Crystal record: In2B2Sb3As (P3m1)

In2B2Sb3As was built from In2B2P3As (P3m1; itself made from BP by substitution) by replacing P by Sb.

Method
VASP relaxed the cell in r2SCAN+rVV10, with PBE PAW potentials (B, As, In_d, Sb), a 520 eV cutoff, Gaussian smearing of 0.1 eV. A copy was also relaxed with rev-vdW-DF2 (VASP).

Computing times, on virtual CPUs of a shared Intel Xeon server
Method | k-points | One run
r2SCAN+rVV10 (VASP) | 11×11×2 | 3.5 min on 4 CPUs
rev-vdW-DF2 (VASP) | 11×11×2 | 3.4 min on 2 CPUs
OFR2 (VASP) | 11×11×2 | 4.6 min on 1 CPU
SCAN (VASP) | 11×11×2 | 11 min on 1 CPU
One run is the wall time to compute the 8-atom cell from scratch, at fixed geometry with those k-points, plus any analysis of its bands, orbitals and charges, which differs between methods.

An atom moved by 0.8 Å as the cell relaxed, so its bonds may not be those that it was built with. The cell's proportions changed by 51% as it relaxed. The density of states is a broadened average over interpolated bands, and can be 20% or more from the value at the Fermi level itself.

Properties
Property | r2SCAN+rVV10 | rev-vdW-DF2
Formation energy (eV/atom) | 0.274 | 0.367
Volume per atom (Å³) | 24.28 | 24.67
Density of states at E_F (states/eV per atom) | 0.16 | 0.20

It has no band gap in r2SCAN+rVV10.

Stability
In r2SCAN+rVV10 it is unstable against its elements.

Structure
The crystal is trigonal (P3m1). Its primitive cell in extended XYZ format, in Å:
8
Lattice="4.016 0 0 -2.008 3.478 0 0 0 13.9053" pbc="T T T"
B 0 2.319 13.854
B 0 2.319 7.14
Sb 2.008 1.159 6.43
Sb 0 2.319 2.238
Sb 2.008 1.159 13.163
As 0 2.319 9.235
In 2.008 1.159 3.643
In 2.008 1.159 10.347